Relaxed structures: EuFe5

In EuFe5, a fraction x of the Eu atoms was replaced by Sc. Every composition used one cell of 12 atoms with 2 of these sites, and the atoms and the lattice relaxed.

ScFe5 (P6/mmm), spin-polarized, relaxed in PBEsol (VASP):
{"group": "P6/mmm", "cell": {"a": 4.744, "c": 3.894}, "sites": [["Fe", "2c", "1/3", "2/3", 0], ["Fe", "3g", 0, 0.5, 0.5], ["Sc", "1a", 0, 0, 0]]}
